Relaxed structures: Y10CdAg

The Cd and Ag atoms of Y10CdAg were arranged in different patterns on the sites that they share. All patterns used one cell of 24 atoms with 4 of these sites, and the atoms and the lattice relaxed.

Y10CdAg (Pmmm), relaxed in r2SCAN:
{"group": "Pmmm", "cell": {"a": 3.614, "b": 7.218, "c": 14.088}, "sites": [["Ag", "1d", 0.5, 0, 0.5], ["Cd", "1h", 0.5, 0.5, 0.5], ["Y", "2m", 0, 0.2539, 0], ["Y", "2s", 0.5, 0, 0.1763], ["Y", "2t", 0.5, 0.5, 0.1827], ["Y", "4u", 0, 0.2451, 0.365]]}

Y10CdAg (Pmmm), relaxed in PBEsol:
{"group": "Pmmm", "cell": {"a": 3.537, "b": 7.073, "c": 13.767}, "sites": [["Ag", "1d", 0.5, 0, 0.5], ["Cd", "1h", 0.5, 0.5, 0.5], ["Y", "2m", 0, 0.2529, 0], ["Y", "2s", 0.5, 0, 0.1767], ["Y", "2t", 0.5, 0.5, 0.1817], ["Y", "4u", 0, 0.2454, 0.3614]]}

Y10CdAg (Cmmm), relaxed in r2SCAN:
{"group": "Cmmm", "cell": {"a": 7.225, "b": 28.158, "c": 3.613}, "sites": [["Ag", "2c", 0, 0.5, 0.5], ["Cd", "2d", 0, 0, 0.5], ["Y", "4e", 0.25, 0.25, 0], ["Y", "4j", 0, 0.1593, 0.5], ["Y", "4j", 0, 0.3387, 0.5], ["Y", "8p", 0.2452, 0.4324, 0]]}

Y10CdAg (Cmmm), relaxed in PBEsol:
{"group": "Cmmm", "cell": {"a": 7.078, "b": 27.519, "c": 3.537}, "sites": [["Ag", "2c", 0, 0.5, 0.5], ["Cd", "2d", 0, 0, 0.5], ["Y", "4e", 0.25, 0.25, 0], ["Y", "4j", 0, 0.1596, 0.5], ["Y", "4j", 0, 0.3388, 0.5], ["Y", "8p", 0.2454, 0.4307, 0]]}
